Trigonal YAlWO6 from first principles

This crystal was modelled from LaAlWO6 (P312) by replacing La by Y.

Our DFT code relaxed the cell in r2SCAN, with our DFT code's soft PAW datasets, plane waves to 500 eV, Gaussian smearing of 0.02 eV. That geometry also served for the hybrid HSE06 (VASP). A copy was also relaxed with PBEsol (our DFT code).

Computing times, on virtual CPUs of a shared AMD EPYC server
Method | k-points | One run
r2SCAN (our DFT code) | 6×6×5 | 31 s on 1 CPU
PBEsol (our DFT code) | 6×6×5 | 19 s on 1 CPU
mBEEF (VASP) | 6×6×5 | not given
Hartree-Fock (VASP) | 3×3×3 | not given
HSE06 (VASP) | 3×3×3 | not given
RPA@r2SCAN (VASP) | n/a | not given
HSE06+BSE (VASP) | 6×6×5 | not given
One run is the wall time to compute the 9-atom cell from scratch, at fixed geometry with those k-points, plus any analysis of its bands, orbitals and charges, which differs between methods. The time of a method with +BSE in its name includes its semilocal bands and screening, but not the run whose gap it borrows. The RPA's time for a cell covers about twenty starts of its program, on the primitive cell and several k-meshes, which count as one run.

Spin-orbit coupling is left out of the properties listed below, though the crystal holds W.

The crystal is trigonal (P312). Its primitive cell in JSON:
{"lattice_angstrom": [[5.0089, 0.0, 0.0], [-2.5045, 4.3379, 0.0], [0.0, 0.0, 4.8681]], "species": ["O", "O", "O", "O", "O", "O", "Al", "Y", "W"], "fractional": [[0.0022, 0.3672, 0.7158], [0.6328, 0.6349, 0.7158], [0.3651, 0.9978, 0.7158], [0.6328, 0.9978, 0.2842], [0.3651, 0.3672, 0.2842], [0.0022, 0.6349, 0.2842], [0.3333, 0.6667, 0.5], [0.0, 0.0, 0.0], [0.6667, 0.3333, 0.5]]}

Band gap (eV): r2SCAN gives 3.49, HSE06 gives 4.54, PBEsol gives 3.05
Formation energy (eV/atom): r2SCAN gives −3.079, PBEsol gives −2.891
Volume per atom (Å³): r2SCAN gives 11.75, PBEsol gives 11.68
Mean static permittivity: r2SCAN gives 22.6, PBEsol gives 23.8

In r2SCAN the gap is indirect; the valence edge is mainly O p; the conduction edge is mainly W d. Hartree-Fock typically makes a semiconductor's gap 5.9 eV too wide. Hartree-Fock in the program VASP disagrees on the band gap, giving 12.84 eV. Excitons were added by the Bethe-Salpeter equation (HSE06+BSE, in VASP), on PBEsol bands moved rigidly to the gap of HSE06. In tests, such excitons' binding energies lay up to 35% above those of published calculations. The ions are held still. In a polar crystal their screening weakens the real binding, at times severalfold if it is well under 1 eV. The equation's k-mesh and limited bands can put its refractive index 5% off, or 10% near the absorption edge. HSE06's gap is often 1 to 3 eV too narrow in a wide-gap crystal, and about 1 eV in a thin film, which puts the excitons too low by as much, and an index up to 15% too high. In HSE06+BSE, the lowest direct exciton's binding energy is 1.00 eV, the lowest bright exciton's energy is 3.79 eV and the mean refractive index at 589 nm is 2.21. The binding energy counts from the smallest direct gap, and that exciton is dark or weak.

At 0 K, r2SCAN finds no imaginary vibration at the zone centre. The RPA's numerical error is about 5 meV per atom in a crystal with a clear gap and 15 in one without, or at times three times that, so it doesn't resolve smaller differences. In RPA@r2SCAN (VASP), at the r2SCAN geometry, this crystal's formation energy from the elements is −3.045 eV/atom.